Relaxed structures: Sc2MnPd9

In Sc2MnPd9, one Sc atom in 4 was replaced by Er, Lu or Hf. All runs used one cell of 24 atoms, in which the atoms and the lattice relaxed.

Sc2MnPd9 (P4/mmm), spin-polarized, relaxed in r2SCAN:
{"group": "P4/mmm", "cell": {"a": 3.953, "c": 11.848}, "sites": [["Mn", "1a", 0, 0, 0], ["Pd", "1c", 0.5, 0.5, 0], ["Pd", "2e", 0, 0.5, 0.5], ["Pd", "2h", 0.5, 0.5, 0.3322], ["Pd", "4i", 0, 0.5, 0.1633], ["Sc", "2g", 0, 0, 0.3303]]}

Sc2MnPd9 (P4/mmm), spin-polarized, relaxed in PBEsol:
{"group": "P4/mmm", "cell": {"a": 3.916, "c": 11.726}, "sites": [["Mn", "1a", 0, 0, 0], ["Pd", "1c", 0.5, 0.5, 0], ["Pd", "2e", 0, 0.5, 0.5], ["Pd", "2h", 0.5, 0.5, 0.3309], ["Pd", "4i", 0, 0.5, 0.1614], ["Sc", "2g", 0, 0, 0.3304]]}

Sc2MnPd9 (P4/mmm), spin-polarized, relaxed in r2SCAN+rVV10:
{"group": "P4/mmm", "cell": {"a": 3.935, "c": 11.797}, "sites": [["Mn", "1a", 0, 0, 0], ["Pd", "1c", 0.5, 0.5, 0], ["Pd", "2e", 0, 0.5, 0.5], ["Pd", "2h", 0.5, 0.5, 0.332], ["Pd", "4i", 0, 0.5, 0.1631], ["Sc", "2g", 0, 0, 0.3304]]}

Sc2MnPd9 (P4/mmm), spin-polarized, relaxed in HSE06:
{"group": "P4/mmm", "cell": {"a": 3.968, "c": 11.882}, "sites": [["Mn", "1a", 0, 0, 0], ["Pd", "1c", 0.5, 0.5, 0], ["Pd", "2e", 0, 0.5, 0.5], ["Pd", "2h", 0.5, 0.5, 0.3333], ["Pd", "4i", 0, 0.5, 0.1654], ["Sc", "2g", 0, 0, 0.3303]]}

Lu substituting for Sc in Sc2MnPd9 (P4/mmm), 1 in 4, spin-polarized, relaxed in r2SCAN:
{"group": "I4mm", "cell": {"a": 5.613, "c": 23.741}, "sites": [["Lu", "2a", 0, 0, 0.1653], ["Mn", "2a", 0, 0, 0.4991], ["Mn", "2a", 0, 0, 0.9999], ["Pd", "4b", 0, 0.5, 0.1661], ["Pd", "4b", 0, 0.5, 0.3346], ["Pd", "4b", 0, 0.5, 0.4993], ["Pd", "8c", 0.2478, 0.2478, 0.5803], ["Pd", "8c", 0.2481, 0.2481, 0.7513], ["Pd", "8c", 0.25, 0.25, 0.9184], ["Sc", "2a", 0, 0, 0.3351], ["Sc", "2a", 0, 0, 0.6651], ["Sc", "2a", 0, 0, 0.8355]]}

Lu substituting for Sc in Sc2MnPd9 (P4/mmm), 1 in 4, spin-polarized, relaxed in PBEsol:
{"group": "I4mm", "cell": {"a": 5.561, "c": 23.497}, "sites": [["Lu", "2a", 0, 0, 0.1653], ["Mn", "2a", 0, 0, 0.4992], ["Mn", "2a", 0, 0, 0.9998], ["Pd", "4b", 0, 0.5, 0.1654], ["Pd", "4b", 0, 0.5, 0.3352], ["Pd", "4b", 0, 0.5, 0.4994], ["Pd", "8c", 0.2479, 0.2479, 0.5794], ["Pd", "8c", 0.2481, 0.2481, 0.7513], ["Pd", "8c", 0.25, 0.25, 0.4193], ["Sc", "2a", 0, 0, 0.3351], ["Sc", "2a", 0, 0, 0.6652], ["Sc", "2a", 0, 0, 0.8354]]}

Lu substituting for Sc in Sc2MnPd9 (P4/mmm), 1 in 4, spin-polarized, relaxed in r2SCAN+rVV10:
{"group": "I4mm", "cell": {"a": 5.586, "c": 23.636}, "sites": [["Lu", "2a", 0, 0, 0.1653], ["Mn", "2a", 0, 0, 0.4991], ["Mn", "2a", 0, 0, 0.9999], ["Pd", "4b", 0, 0.5, 0.166], ["Pd", "4b", 0, 0.5, 0.3346], ["Pd", "4b", 0, 0.5, 0.4994], ["Pd", "8c", 0.2479, 0.2479, 0.5802], ["Pd", "8c", 0.2481, 0.2481, 0.7512], ["Pd", "8c", 0.25, 0.25, 0.9185], ["Sc", "2a", 0, 0, 0.335], ["Sc", "2a", 0, 0, 0.6652], ["Sc", "2a", 0, 0, 0.8354]]}

Lu substituting for Sc in Sc2MnPd9 (P4/mmm), 1 in 4, spin-polarized, relaxed in HSE06:
{"group": "I4mm", "cell": {"a": 5.638, "c": 23.812}, "sites": [["Lu", "2a", 0, 0, 0.1654], ["Mn", "2a", 0, 0, 0.499], ["Mn", "2a", 0, 0, 0.9999], ["Pd", "4b", 0, 0.5, 0.1667], ["Pd", "4b", 0, 0.5, 0.3341], ["Pd", "4b", 0, 0.5, 0.4993], ["Pd", "8c", 0.2474, 0.2474, 0.5813], ["Pd", "8c", 0.2478, 0.2478, 0.7514], ["Pd", "8c", 0.25, 0.25, 0.4173], ["Sc", "2a", 0, 0, 0.3351], ["Sc", "2a", 0, 0, 0.665], ["Sc", "2a", 0, 0, 0.8356]]}

Hf substituting for Sc in Sc2MnPd9 (P4/mmm), 1 in 4, spin-polarized, relaxed in r2SCAN:
{"group": "I4mm", "cell": {"a": 5.591, "c": 23.724}, "sites": [["Hf", "2a", 0, 0, 0.165], ["Mn", "2a", 0, 0, 0.4997], ["Mn", "2a", 0, 0, 0.9997], ["Pd", "4b", 0, 0.5, 0.0001], ["Pd", "4b", 0, 0.5, 0.1663], ["Pd", "4b", 0, 0.5, 0.3335], ["Pd", "8c", 0.2492, 0.2492, 0.0823], ["Pd", "8c", 0.2493, 0.2493, 0.2496], ["Pd", "8c", 0.2499, 0.2499, 0.4182], ["Sc", "2a", 0, 0, 0.335], ["Sc", "2a", 0, 0, 0.6651], ["Sc", "2a", 0, 0, 0.8355]]}

Hf substituting for Sc in Sc2MnPd9 (P4/mmm), 1 in 4, spin-polarized, relaxed in PBEsol:
{"group": "I4mm", "cell": {"a": 5.545, "c": 23.442}, "sites": [["Hf", "2a", 0, 0, 0.1651], ["Mn", "2a", 0, 0, 0.4997], ["Mn", "2a", 0, 0, 0.9997], ["Pd", "4b", 0, 0.5, 0.0001], ["Pd", "4b", 0, 0.5, 0.1655], ["Pd", "4b", 0, 0.5, 0.3343], ["Pd", "8c", 0.2494, 0.2494, 0.0812], ["Pd", "8c", 0.2496, 0.2496, 0.2497], ["Pd", "8c", 0.2499, 0.2499, 0.4192], ["Sc", "2a", 0, 0, 0.3349], ["Sc", "2a", 0, 0, 0.6651], ["Sc", "2a", 0, 0, 0.8354]]}

Hf substituting for Sc in Sc2MnPd9 (P4/mmm), 1 in 4, spin-polarized, relaxed in r2SCAN+rVV10:
{"group": "I4mm", "cell": {"a": 5.567, "c": 23.611}, "sites": [["Hf", "2a", 0, 0, 0.165], ["Mn", "2a", 0, 0, 0.4996], ["Mn", "2a", 0, 0, 0.9997], ["Pd", "4b", 0, 0.5, 0.0001], ["Pd", "4b", 0, 0.5, 0.1662], ["Pd", "4b", 0, 0.5, 0.3336], ["Pd", "8c", 0.2493, 0.2493, 0.0821], ["Pd", "8c", 0.2494, 0.2494, 0.2496], ["Pd", "8c", 0.2499, 0.2499, 0.4183], ["Sc", "2a", 0, 0, 0.3349], ["Sc", "2a", 0, 0, 0.6651], ["Sc", "2a", 0, 0, 0.8355]]}

Hf substituting for Sc in Sc2MnPd9 (P4/mmm), 1 in 4, spin-polarized, relaxed in HSE06:
{"group": "I4mm", "cell": {"a": 5.607, "c": 23.835}, "sites": [["Hf", "2a", 0, 0, 0.165], ["Mn", "2a", 0, 0, 0.4998], ["Mn", "2a", 0, 0, 0.9997], ["Pd", "4b", 0, 0.5, 0.0001], ["Pd", "4b", 0, 0.5, 0.1669], ["Pd", "4b", 0, 0.5, 0.3329], ["Pd", "8c", 0.2488, 0.2488, 0.0835], ["Pd", "8c", 0.249, 0.249, 0.2494], ["Pd", "8c", 0.2499, 0.2499, 0.4171], ["Sc", "2a", 0, 0, 0.3349], ["Sc", "2a", 0, 0, 0.6651], ["Sc", "2a", 0, 0, 0.8354]]}
